MoVSe2Te2 (Pm)

The starting structure is that of MoTe2 (P6_3/mmc), with 1/2 of the Te replaced by Se and 1/2 of the Mo replaced by V in one ordered arrangement.

The geometry is from r2SCAN+rVV10 (our DFT code, 500 eV cutoff) under symmetry constraints. Single-point runs followed with the hybrid HSE06 (our DFT code). Values from rVV10 (our DFT code) follow a separate relaxation.

Computing times, on virtual CPUs of a shared AMD EPYC server
Method | k-points | One run
r2SCAN+rVV10 (our DFT code) | 6×10×3 | 2.2 min on 8 CPUs
r2SCAN+rVV10 (VASP) | 6×10×3 | not given
rVV10 (our DFT code) | 6×10×3 | 2.5 min on 6 CPUs
r2SCAN (our DFT code) | 6×10×3 | 3.3 min on 4 CPUs
v2-sregTM (VASP) | 6×10×3 | not given
HSE06 (our DFT code) | 6×10×3 | 4.1 min on 16 CPUs
One run is the wall time to compute the 12-atom cell from scratch, at fixed geometry with those k-points, plus any analysis of its bands, orbitals and charges, which differs between methods.

r2SCAN+rVV10 tends to overstate a metal's moments. HSE06 tends to make a metal's bands too wide and its moments too large, so a GGA is often nearer to measurement. The density of states is a broadened average over interpolated bands, and can be 20% or more from the value at the Fermi level itself. Bulk MoVSe2Te2 was computed with parallel spins. At its relaxed geometry under rVV10, one antiparallel start ends within 15 meV per magnetic atom, so the true order is left open. That test may not hold for r2SCAN+rVV10, which finds much larger moments.

Method | Formation energy (eV/atom) | Spin moment per atom (μB) | Volume per atom (Å³) | Density of states within 0.4 eV of E_F (states/eV per atom)
r2SCAN+rVV10 | −0.530 | 0.14 | 23.21 | 0.42
HSE06 | n/a | 0.16 | n/a | 0.19
rVV10 | −0.373 | 0.12 | 23.86 | 0.61

It has no band gap in r2SCAN+rVV10, and the states at the Fermi level are mainly Mo d and V d. It has none in HSE06 either.

data_MoVSe2Te2
_symmetry_space_group_name_H-M 'Pm'
_symmetry_Int_Tables_number 6
_cell_length_a 5.995
_cell_length_b 3.425
_cell_length_c 13.564
_cell_angle_alpha 90
_cell_angle_beta 90.35
_cell_angle_gamma 90
loop_
_atom_site_label
_atom_site_fract_x
_atom_site_fract_y
_atom_site_fract_z
V1 0.3342 0 0.7424
V2 0.1659 0.5 0.2647
Se1 0.8396 0.5 0.3791
Se2 0.6633 0 0.8584
Se3 0.33 0 0.3761
Se4 0.1706 0.5 0.6306
Mo1 0.8309 0.5 0.7427
Mo2 0.6692 0 0.264
Te1 0.664 0 0.6066
Te2 0.8328 0.5 0.1279
Te3 0.1708 0.5 0.8776
Te4 0.3288 0 0.1299